Magnetic moments of Ir9Ni3C5 (P-62m)

The starting structure is that of Pt9Cu3B5 (P-62m), with Cu replaced by Ni, B replaced by C, and Pt replaced by Ir.

VASP relaxed the atoms and the lattice in PBE, with PBE PAW potentials (C, Ni_pv, Ir), a 520 eV cutoff, Gaussian smearing of 0.1 eV and 4×4×10 k-points along the computed cell's own vectors. The spins are collinear and spin–orbit coupling is left out, so no moment has an orbital part. An atom's moment is the part within a sphere round it, so the atoms' moments needn't add up to the cell's. In a test, such moments on V to Ni lay typically 0.2 to 0.4 μB from measured ordered moments. In a test, a search of spin orders like the one below ended with antiparallel spins for three in four known antiferromagnets, and with parallel ones for seven in eight ferromagnets.

Computing times, on virtual CPUs of a shared Intel Xeon server
Method | k-points | Work | Runs | Total CPU time
PBE (VASP) | 4×4×10 | 1 cell of 17 atoms, relaxed | 5 | 4.3 h
A total includes any relaxation, mostly from another method's geometry, and further runs for band edges, spin states, other properties or references, whose cells and meshes can differ.

The PBE formation energy is against the pure elements, each relaxed by the same method, and has no fitted corrections. In a test on known compounds, such values lay typically 0.05 eV per atom from measured enthalpies, and over 0.18 in one case of ten.

The crystal is hexagonal, P-62m (No. 189), with a = 9.009 Å, c = 2.802 Å. These and the sites are of the conventional cell, and the computed one has 17 atoms.

Element | Site | Position | Spin moment in PBE (μB)
C | 3g | 0, 0.8076, 1/2 | 0.00
C | 2c | 1/3, 2/3, 0 | 0.00
Ni | 3f | 0, 0.4567, 0 | 0.73
Ir | 6k | 0.2674, 0.4621, 1/2 | 0.17
Ir | 3f | 0, 0.1746, 0 | 0.12

Net spin moment of the 17-atom cell: PBE gives 3.54 μB
Formation energy: PBE gives 0.556 eV/atom
Volume: PBE gives 11.59 Å³ per atom

In PBE the state given has parallel spins, and no gap or one of under 0.1 eV. Its spins started with sizes of 1.5 μB on Ni. The crystal was first relaxed from a start with parallel spins, and one other pattern of signs was then tried at that geometry. The first state is the one given. The other had antiparallel spins that don't cancel, with a net moment of 1.45 μB for this cell, and lay 11 meV per atom of Ni above it. An order that wasn't tried may lie lower. The relaxation kept the symmetry of the atoms and their starting spins. Any distortions of under 0.02 Å were then averaged out.

As the formation energy is positive, the crystal is unstable against its elements in this method.